Computed properties of SrLiSn (P-6m2)

SrLiSn was built from SrAgSn (P-6m2) by replacing Ag by Li.

Method
We optimised the atoms and lattice with plane-wave r2SCAN in our DFT code, keeping the symmetry. We then ran RPA@r2SCAN (VASP) on the result. For comparison we relaxed it with the hybrid HSE06 (our DFT code) and PBEsol (GPAW).

Computing times, on virtual CPUs of a shared Intel Xeon server
Method | k-points | One run
r2SCAN (our DFT code) | 8×8×9 | 59 s on 1 CPU
PBEsol (GPAW) | 8×8×9 | not given
HSE06 (our DFT code) | 7×7×7 | 96 s on 2 CPUs
HSE03 (our DFT code) | 7×7×7 | 84 s on 2 CPUs
RPA@r2SCAN (VASP) | n/a | not given
One run is the wall time to compute the 3-atom cell from scratch, at fixed geometry with those k-points, plus any analysis of its bands, orbitals and charges, which differs between methods. The RPA's time for a cell covers about twenty starts of its program, on the primitive cell and several k-meshes, which count as one run.

A machine-learned potential finds that this structure, once disturbed, distorts and gains at least 12 meV per atom. The RPA's numerical error is about 5 meV per atom in a crystal with a clear gap and 15 in one without, or at times three times that, so it doesn't resolve smaller differences. The Fermi velocity is from interpolated bands, which at times puts it 10 to 20% too low. HSE06 tends to make a metal's bands too wide and its moments too large, so a GGA is often nearer to measurement. The density of states is a broadened average over interpolated bands, and can be 20% or more from the value at the Fermi level itself.

Properties
Property | Method and value
Formation energy (eV/atom) | r2SCAN gives −0.605, HSE06 gives −0.575, PBEsol gives −0.550, RPA@r2SCAN gives −0.588
Volume per atom (Å³) | r2SCAN gives 28.58, HSE06 gives 28.51, PBEsol gives 27.54
Density of states at E_F (states/eV per atom) | r2SCAN gives 0.24, HSE06 gives 0.20, PBEsol gives 0.25
Mean Fermi velocity (10⁵ m/s) | r2SCAN gives 7.6, HSE06 gives 8.6, PBEsol gives 7.1

It has no band gap in r2SCAN, and the states at the Fermi level are mainly Sn p. It has none in HSE06 or HSE03 either.

Stability
At 0 K, the machine-learned potential MACE-MPA-0 finds it unstable, with imaginary vibration in a supercell of 48 atoms (down to 62i cm⁻¹).

Structure
{"space_group": "P-6m2 (No. 187)", "abc_angstrom": [5.064, 5.064, 3.86], "angles": [90, 90, 120], "sites": [["Sr", "1a", 0, 0, 0], ["Li", "1d", 0.3333, 0.6667, 0.5], ["Sn", "1f", 0.6667, 0.3333, 0.5]]}